MgZn3Hg2O6 (Pm)

This crystal was built from Cd2HgO3 (R-3m) by replacing Cd by Zn, then replacing 25% of the Zn by Mg in an ordered pattern.

Method
Structure relaxed by HSE06 in our DFT code. Relaxed separately: r2SCAN (our DFT code) and the machine-learned potential SevenNet-l3i5+D3(BJ).

Computing times, on virtual CPUs of a shared AMD EPYC server
Method | k-points | One run
HSE06 (our DFT code) | 5×3×2 | 96 s on 1 CPU
r2SCAN (our DFT code) | 8×5×3 | 1.7 min on 1 CPU
r2SCAN+D3(BJ)-ATM (our DFT code) | 8×5×3 | 54 s on 1 CPU
SevenNet-l3i5+D3(BJ) | n/a | 1 s on 1 CPU
One run is the wall time to compute the 12-atom cell from scratch, at fixed geometry with those k-points, plus any analysis of its bands, orbitals and charges, which differs between methods. Semilocal runs correct the energies, forces and stresses of HSE06 (our DFT code) for a coarse k-mesh, and a single run's time leaves them out.

Spin-orbit coupling is left out of the properties listed below, though the crystal holds Hg. The HSE06 k-mesh is coarse, which can put its gap about 0.05 eV off.

Structure
The crystal is monoclinic, Pm (No. 6), with a = 5.442 Å, b = 3.143 Å, c = 8.653 Å, β = 102.1°. Its sites are O 1b (0.995, 1/2, 0.498), 1a (0.502, 0, 0.499), 1a (0.923, 0, 0.768), 1b (0.422, 1/2, 0.767), 1a (0.075, 0, 0.234), 1b (0.581, 1/2, 0.233); Mg 1a (0.785, 0, 0.358); Zn 1b (0.287, 1/2, 0.357), 1a (0.214, 0, 0.641), 1b (0.715, 1/2, 0.644); Hg 1a (0.000, 0, 0.001), 1b (0.501, 1/2, 0.000). Mg has 6 O at 2.09 to 2.16 Å; Zn has 6 O at 2.10 to 2.20 Å.

Properties
Method | Band gap (eV) | Formation energy (eV/atom) | Volume per atom (Å³) | Harmonic-mean electron mass (m_e)
HSE06 | 2.26 | −1.231 | 12.06 | n/a
r2SCAN | 1.18 | −1.377 | 11.96 | 0.298
SevenNet-l3i5+D3(BJ) | n/a | −1.241 | 12.22 | n/a

In HSE06 the gap is direct in this ordered cell. Local-orbital PBEsol in the program SIESTA has no result, as it relaxes the crystal to another structure.

Stability
At 0 K, HSE06 finds no imaginary vibration at the zone centre, though SevenNet-l3i5+D3(BJ) finds it unstable against strain.